Relaxed structures: Ni2B

One point defect at a time was put into Ni2B: Ni vacancy (15-fold site); B interstitial; O interstitial. The perfect cell has 24 atoms. Its lattice was held, and the atoms relaxed.

A neutral Ni vacancy (15-fold site) in Ni2B (Pnma), 24-atom cell, relaxed in r2SCAN:
23
Lattice="-5.2039 3.2018 0 5.2039 3.2018 0 0 -3.2018 -6.2395" pbc="T T T"
Ni -1.854 0.8 -5.86
Ni 3.478 0.8 -5.773
B -3.854 0.8 -5.459
B 1.407 0.8 -5.469
Ni -0.049 -0.767 -5.212
Ni -0.049 2.368 -5.212
Ni -2.81 2.374 -4.198
Ni 2.394 2.429 -4.198
B -1.254 0.8 -4.001
B 3.851 0.8 -3.764
Ni 0.735 0.8 -3.542
Ni 0.698 4.002 -3.461
Ni -0.9 -0.687 -2.677
Ni -0.9 2.288 -2.677
B 1.173 2.351 -2.359
B -4.031 2.452 -2.359
Ni 2.678 0.8 -2.091
Ni 0.104 4.002 -1.09
Ni 0.237 0.8 -1.01
B -1.224 2.397 -0.696
B 3.98 2.406 -0.696
Ni -3.274 2.301 -0.503
Ni 1.93 2.502 -0.503

A neutral Ni vacancy (15-fold site) in Ni2B (Pnma), 24-atom cell, relaxed in PBEsol:
23
Lattice="-5.1792 3.2005 0 5.1792 3.2005 0 0 -3.2005 -6.2318" pbc="T T T"
Ni -1.845 0.8 -5.859
Ni 3.464 0.8 -5.768
B -3.839 0.8 -5.451
B 1.398 0.8 -5.459
Ni -0.055 -0.767 -5.196
Ni -0.055 2.368 -5.196
Ni -2.794 2.371 -4.198
Ni 2.385 2.429 -4.198
B -1.252 0.8 -3.998
B 3.831 0.8 -3.763
Ni 0.735 0.8 -3.535
Ni 0.695 4.001 -3.457
Ni -0.901 -0.684 -2.672
Ni -0.901 2.284 -2.672
B -4.008 2.447 -2.357
B 1.172 2.353 -2.357
Ni 2.67 0.8 -2.082
Ni 0.103 4.001 -1.092
Ni 0.238 0.8 -1.012
B -1.214 2.394 -0.695
B 3.965 2.407 -0.695
Ni -3.26 2.296 -0.502
Ni 1.919 2.505 -0.502

A neutral B interstitial in Ni2B (Pnma), 24-atom cell, relaxed in r2SCAN:
25
Lattice="-5.2039 3.2018 0 5.2039 3.2018 0 0 -3.2018 -6.2395" pbc="T T T"
Ni 3.304 0.8 -5.887
B -4.195 0.8 -5.751
Ni -2.255 0.8 -5.585
B 1.283 0.8 -5.327
Ni -0.273 -0.794 -5.091
Ni -0.273 2.395 -5.091
Ni 2.625 2.171 -4.053
Ni -2.579 2.632 -4.053
B 4.132 0.8 -4.003
B -1.263 0.8 -3.859
Ni -4.138 0.8 -3.811
Ni 0.701 0.8 -3.464
Ni 4.623 2.156 -2.577
Ni -0.581 2.647 -2.577
B -3.768 2.437 -2.464
B 1.436 2.366 -2.464
Ni -2.246 0.8 -2.124
Ni 2.657 0.8 -1.896
B 0.987 4.002 -1.859
Ni 0.007 0.8 -1.104
B -1.505 2.416 -0.705
B 3.699 2.387 -0.705
Ni -0.329 4.002 -0.579
Ni -3.557 2.279 -0.449
Ni 1.647 2.524 -0.449

A neutral B interstitial in Ni2B (Pnma), 24-atom cell, relaxed in PBEsol:
25
Lattice="-5.1792 3.2005 0 5.1792 3.2005 0 0 -3.2005 -6.2318" pbc="T T T"
Ni 3.298 0.8 -5.885
B -4.195 0.8 -5.735
Ni -2.251 0.8 -5.578
B 1.279 0.8 -5.321
Ni -0.267 -0.788 -5.079
Ni -0.267 2.388 -5.079
Ni 2.608 2.165 -4.057
Ni -2.572 2.636 -4.057
B 4.121 0.8 -4.004
B -1.261 0.8 -3.857
Ni -4.107 0.8 -3.801
Ni 0.698 0.8 -3.456
Ni 4.598 2.155 -2.575
Ni -0.581 2.646 -2.575
B -3.747 2.438 -2.457
B 1.433 2.363 -2.457
Ni -2.233 0.8 -2.119
Ni 2.646 0.8 -1.891
B 0.985 4.001 -1.854
Ni 0.014 0.8 -1.115
B -1.5 2.415 -0.709
B 3.679 2.385 -0.709
Ni -0.33 4.001 -0.576
Ni -3.545 2.28 -0.444
Ni 1.634 2.521 -0.444

A neutral O interstitial in Ni2B (Pnma), 24-atom cell, relaxed in r2SCAN:
25
Lattice="-5.2039 3.2018 0 5.2039 3.2018 0 0 -3.2018 -6.2395" pbc="T T T"
Ni -1.756 0.731 -5.859
Ni 3.426 0.767 -5.896
B 1.385 0.693 -5.458
B -3.838 0.828 -5.444
Ni -0.012 -0.782 -5.249
Ni -0.145 2.339 -5.119
Ni -2.747 2.234 -4.251
B 4.034 0.515 -4.069
Ni 2.284 2.751 -4.143
B -1.164 0.796 -3.962
Ni 0.885 0.786 -3.496
Ni 0.643 4.124 -3.47
O 3.246 1.381 -3.362
Ni -0.744 2.269 -2.679
Ni -0.769 -0.633 -2.557
B 1.164 2.548 -2.278
B -4.001 2.398 -2.224
Ni -2.589 0.905 -2.036
Ni -2.49 3.654 -1.875
Ni 0.247 0.802 -0.992
Ni 0.187 3.975 -1.024
B -1.282 2.343 -0.732
B 4.004 2.369 -0.642
Ni 1.953 2.364 -0.476
Ni -3.398 2.338 -0.242

A neutral O interstitial in Ni2B (Pnma), 24-atom cell, relaxed in PBEsol:
25
Lattice="-5.1792 3.2005 0 5.1792 3.2005 0 0 -3.2005 -6.2318" pbc="T T T"
Ni -1.747 0.741 -5.857
Ni 3.405 0.772 -5.877
B 1.373 0.695 -5.45
B -3.828 0.827 -5.437
Ni -0.023 -0.778 -5.228
Ni -0.139 2.339 -5.113
Ni -2.737 2.233 -4.24
Ni 2.289 2.752 -4.154
B 4.007 0.499 -4.055
B -1.148 0.795 -3.963
Ni 0.897 0.791 -3.485
Ni 0.641 4.111 -3.465
O 3.22 1.382 -3.353
Ni -0.744 2.266 -2.678
Ni -0.762 -0.635 -2.569
B 1.167 2.54 -2.278
B -3.976 2.391 -2.224
Ni -2.569 0.895 -2.028
Ni -2.473 3.663 -1.864
Ni 0.237 0.804 -0.99
Ni 0.18 3.97 -1.031
B -1.276 2.344 -0.73
B 3.985 2.38 -0.65
Ni 1.937 2.365 -0.47
Ni -3.386 2.336 -0.248
